AgVTe2 (R-3m)

This crystal was built from AgSbTe2 (R-3m) by replacing Sb by V.

We optimised the atoms and lattice with plane-wave PBEsol in VASP, keeping the symmetry. We then ran SCAN (VASP) on the result. For comparison we relaxed it with the machine-learned potential PET-OMat-S.

Computing times, on virtual CPUs of a shared server
Method | k-points | One run
PBEsol (VASP) | 11×11×11 | 3.4 min on 1 CPU
SCAN (VASP) | 11×11×11 | 14 min on 2 CPUs
PET-OMat-S | n/a | under 1 s on 1 CPU
One run is the wall time to compute the 4-atom cell from scratch, at fixed geometry with those k-points, plus any analysis of its bands, orbitals and charges, which differs between methods.

A machine-learned potential finds that this structure, once disturbed, distorts and gains at least 97 meV per atom. The plasma energy is the unscreened one, from the bands' slopes on the Fermi surface, which was sampled on a fine grid of its own, and not on the k-mesh. It is not the plasmon's energy, which is shifted by transitions between bands. Among metals that have been measured, Drude fits to optical data mostly come within 10% of such values for simple and noble metals. They are up to about 40% lower for transition metals and their compounds, and lower still for strongly correlated ones. The mean over directions is a root mean square. Bulk AgVTe2 was computed with parallel spins. At its relaxed geometry under PBEsol, the lower of two antiparallel starts ends about 30 meV per magnetic atom lower, so the moment, gap and stability given are not the ground state's.

{"space_group": "R-3m (No. 166, hexagonal axes)", "abc_angstrom": [3.848, 3.848, 21.458], "angles": [90, 90, 120], "sites": [["Ag", "3b", 0, 0, 0.5], ["V", "3a", 0, 0, 0], ["Te", "6c", 0, 0, 0.2576]]}

At 0 K, PET-OMat-S finds it unstable, with imaginary vibration in a supercell of 16 atoms (down to 103i cm⁻¹).

Property | Method and value
Formation energy (eV/atom) | PBEsol gives −0.057, PET-OMat-S gives −0.105
Spin moment per atom (μB) | PBEsol gives 0.52, SCAN gives 0.53
Volume per atom (Å³) | PBEsol gives 22.92, PET-OMat-S gives 24.20
Drude plasma energy (mean over directions), in eV | PBEsol gives 2.39

It has no band gap in PBEsol, and the states at the Fermi level are mainly V d.